Crystal record: Ag3PS4 (I-42m)

Ag3PS4 was modelled from Li3PS4 (I-42m) by replacing Li by Ag.

Method
PBE: plane-wave DFT (GPAW), gave the structure
HSE06: hybrid DFT (VASP), at the PBE geometry
PET-MAD-S 1.6+D3(BJ): machine-learned potential, relaxed for itself

Computing times, on virtual CPUs of a shared server
Method | k-points | One run
PBE (GPAW) | 6×6×6 | 1.8 min on 2 CPUs
r2SCAN (VASP) | 6×6×6 | not given
HSE06 (VASP) | 3×3×3 | not given
PET-MAD-S 1.6+D3(BJ) | n/a | under 1 s on 1 CPU
One run is the wall time to compute the 8-atom cell from scratch, at fixed geometry with those k-points, plus any analysis of its bands, orbitals and charges, which differs between methods.

The HSE06 k-mesh misses a band edge, which was reached by a step of 0.08 eV along the PBE bands. The formation energy's elemental references include orthorhombic P and the S8 molecule.

Structure
The crystal is tetragonal (I-42m). Its primitive cell in POSCAR format:
Ag3PS4
1.0
-2.8482 2.8482 5.4751
2.8482 -2.8482 5.4751
2.8482 2.8482 -5.4751
Ag P S
3 1 4
Direct
0.5 0.5 0
0.75 0.25 0.5
0.25 0.75 0.5
0 0 0
0.6781 0.1017 0
0.1017 0.6781 0
0.3219 0.3219 0.4236
0.8983 0.8983 0.5764

Properties
Property | Method and value
Band gap (eV) | PBE gives 0.88, HSE06 gives 2.09
Formation energy (eV/atom) | PBE gives −0.177, PET-MAD-S 1.6+D3(BJ) gives −0.304
Volume per atom (Å³) | PBE gives 22.21, PET-MAD-S 1.6+D3(BJ) gives 21.32
Harmonic-mean electron mass (m_e) | PBE gives 0.191
Highest TO phonon at Γ (cm⁻¹) | PET-MAD-S 1.6+D3(BJ) gives 485

In PBE the gap is indirect; the valence edge is mainly S p and Ag d; the conduction edge is mainly S s and Ag s.

Experiment
A sample of this composition has been made, with a cell that fits Pmn21 (Yang et al., 2021).

Stability
At 0 K, local-orbital BLYP+D3(BJ) in the program SIESTA finds it unstable, with imaginary vibration at the zone centre (down to 35i cm⁻¹).